Relaxed structures: Rh6Zn5B

Films of Rh6Zn5B with (001) faces were cut to different thicknesses. Each has the bulk's composition, and bare surfaces. Indices refer to the conventional cell of the ordered crystal (Immm). The in-plane lattice was held at the bulk's, and all atoms relaxed.

Rh6Zn5B (Immm), relaxed in r2SCAN+SOC:
{"group": "Immm", "cell": {"a": 4.154, "b": 5.971, "c": 12.311}, "sites": [["B", "2c", 0, 0, 0.5], ["Rh", "4g", 0, 0.2782, 0], ["Rh", "8l", 0, 0.2317, 0.3462], ["Zn", "2b", 0, 0.5, 0.5], ["Zn", "4i", 0, 0, 0.1639], ["Zn", "4j", 0, 0.5, 0.183]]}

The (001) surface of Rh6Zn5B (Immm), 6.1 Å film, relaxed in r2SCAN:
12
Lattice="5.9692 0 0 0 4.1541 0 0 0 17.4842" pbc="T T F"
Zn 0 2.077 6.417
Zn 2.985 2.077 6.695
Rh 1.345 0 6.932
Rh 4.624 0 6.932
B 0 0 8.742
Zn 2.985 0 8.742
Rh 1.336 2.077 8.742
Rh 4.633 2.077 8.742
Rh 1.345 0 10.552
Rh 4.624 0 10.552
Zn 2.985 2.077 10.789
Zn 0 2.077 11.068

The (001) surface of Rh6Zn5B (Immm), 6.1 Å film, relaxed in PBEsol:
12
Lattice="5.9593 0 0 0 4.1313 0 0 0 17.4842" pbc="T T F"
Zn 0 2.066 6.41
Zn 2.98 2.066 6.699
Rh 1.34 0 6.944
Rh 4.619 0 6.944
B 0 0 8.742
Zn 2.98 0 8.742
Rh 1.326 2.066 8.742
Rh 4.633 2.066 8.742
Rh 1.34 0 10.54
Rh 4.619 0 10.54
Zn 2.98 2.066 10.785
Zn 0 2.066 11.074

The (001) surface of Rh6Zn5B (Immm), 6.1 Å film, relaxed in r2SCAN+SOC:
12
Lattice="5.9711 0 0 0 4.154 0 0 0 17.4842" pbc="T T F"
Zn 0 2.077 6.414
Zn 2.986 2.077 6.694
Rh 1.345 0 6.933
Rh 4.626 0 6.933
B 0 0 8.742
Zn 2.986 0 8.742
Rh 1.335 2.077 8.742
Rh 4.636 2.077 8.742
Rh 1.345 0 10.551
Rh 4.626 0 10.551
Zn 2.986 2.077 10.79
Zn 0 2.077 11.071

The (001) surface of Rh6Zn5B (Immm), 12.2 Å film, relaxed in r2SCAN+SOC:
24
Lattice="5.9711 0 0 0 4.154 0 0 0 23.6089" pbc="T T F"
Zn 0 2.077 6.407
Zn 2.986 2.077 6.705
Rh 1.35 0 6.91
Rh 4.621 0 6.91
B 0 0 8.681
Zn 2.986 0 8.747
Rh 1.326 2.077 8.734
Rh 4.645 2.077 8.734
Rh 1.377 0 10.619
Rh 4.594 0 10.619
Zn 2.986 2.077 10.743
Zn 0 2.077 10.989
Zn 2.986 0 12.62
Zn 0 0 12.866
Rh 1.608 2.077 12.99
Rh 4.363 2.077 12.99
Rh 1.66 0 14.875
Rh 4.311 0 14.875
Zn 0 2.077 14.862
B 2.986 2.077 14.928
Rh 1.635 2.077 16.699
Rh 4.336 2.077 16.699
Zn 0 0 16.904
Zn 2.986 0 17.202

The (001) surface of Rh6Zn5B (Immm), 18.4 Å film, relaxed in r2SCAN:
36
Lattice="5.9692 0 0 0 4.1541 0 0 0 29.7335" pbc="T T F"
Zn 0 2.077 6.393
Zn 2.985 2.077 6.682
Rh 1.352 0 6.89
Rh 4.617 0 6.89
B 0 0 8.661
Zn 2.985 0 8.728
Rh 1.331 2.077 8.717
Rh 4.638 2.077 8.717
Rh 1.377 0 10.598
Rh 4.593 0 10.598
Zn 2.985 2.077 10.735
Zn 0 2.077 10.962
Zn 2.985 0 12.605
Zn 0 0 12.854
Rh 1.598 2.077 12.969
Rh 4.371 2.077 12.969
Rh 1.665 0 14.867
Rh 4.304 0 14.867
Zn 0 2.077 14.867
B 2.985 2.077 14.867
Rh 1.598 2.077 16.764
Rh 4.371 2.077 16.764
Zn 0 0 16.879
Zn 2.985 0 17.128
Zn 0 2.077 18.772
Zn 2.985 2.077 18.999
Rh 1.377 0 19.135
Rh 4.593 0 19.135
Zn 2.985 0 21.006
Rh 1.331 2.077 21.016
Rh 4.638 2.077 21.016
B 0 0 21.072
Rh 1.352 0 22.843
Rh 4.617 0 22.843
Zn 2.985 2.077 23.052
Zn 0 2.077 23.341

The (001) surface of Rh6Zn5B (Immm), 18.4 Å film, relaxed in PBEsol:
36
Lattice="5.9593 0 0 0 4.1313 0 0 0 29.7335" pbc="T T F"
Zn 0 2.066 6.424
Zn 2.98 2.066 6.712
Rh 1.347 0 6.936
Rh 4.613 0 6.936
B 0 0 8.714
Rh 1.323 2.066 8.746
Rh 4.636 2.066 8.746
Zn 2.98 0 8.761
Rh 1.372 0 10.62
Rh 4.587 0 10.62
Zn 2.98 2.066 10.752
Zn 0 2.066 10.982
Zn 2.98 0 12.618
Zn 0 0 12.866
Rh 1.598 2.066 12.979
Rh 4.361 2.066 12.979
Rh 1.666 0 14.867
Rh 4.294 0 14.867
Zn 0 2.066 14.867
B 2.98 2.066 14.867
Rh 1.598 2.066 16.754
Rh 4.361 2.066 16.754
Zn 0 0 16.868
Zn 2.98 0 17.116
Zn 0 2.066 18.751
Zn 2.98 2.066 18.982
Rh 1.372 0 19.114
Rh 4.587 0 19.114
B 0 0 21.019
Zn 2.98 0 20.973
Rh 1.323 2.066 20.988
Rh 4.636 2.066 20.988
Rh 1.347 0 22.798
Rh 4.613 0 22.798
Zn 2.98 2.066 23.021
Zn 0 2.066 23.31

The (001) surface of Rh6Zn5B (Immm), 18.4 Å film, relaxed in r2SCAN+SOC:
36
Lattice="5.9711 0 0 0 4.154 0 0 0 29.7335" pbc="T T F"
Zn 0 2.077 6.394
Zn 2.986 2.077 6.682
Rh 1.353 0 6.892
Rh 4.618 0 6.892
B 0 0 8.663
Zn 2.986 0 8.729
Rh 1.33 2.077 8.718
Rh 4.641 2.077 8.718
Rh 1.377 0 10.599
Rh 4.594 0 10.599
Zn 2.986 2.077 10.735
Zn 0 2.077 10.964
Zn 2.986 0 12.605
Zn 0 0 12.854
Rh 1.599 2.077 12.97
Rh 4.372 2.077 12.97
Rh 1.666 0 14.867
Rh 4.305 0 14.867
Zn 0 2.077 14.867
B 2.986 2.077 14.867
Rh 1.599 2.077 16.764
Rh 4.372 2.077 16.764
Zn 0 0 16.879
Zn 2.986 0 17.128
Zn 0 2.077 18.77
Zn 2.986 2.077 18.999
Rh 1.377 0 19.134
Rh 4.594 0 19.134
Zn 2.986 0 21.004
Rh 1.33 2.077 21.016
Rh 4.641 2.077 21.016
B 0 0 21.071
Rh 1.353 0 22.842
Rh 4.618 0 22.842
Zn 2.986 2.077 23.051
Zn 0 2.077 23.339
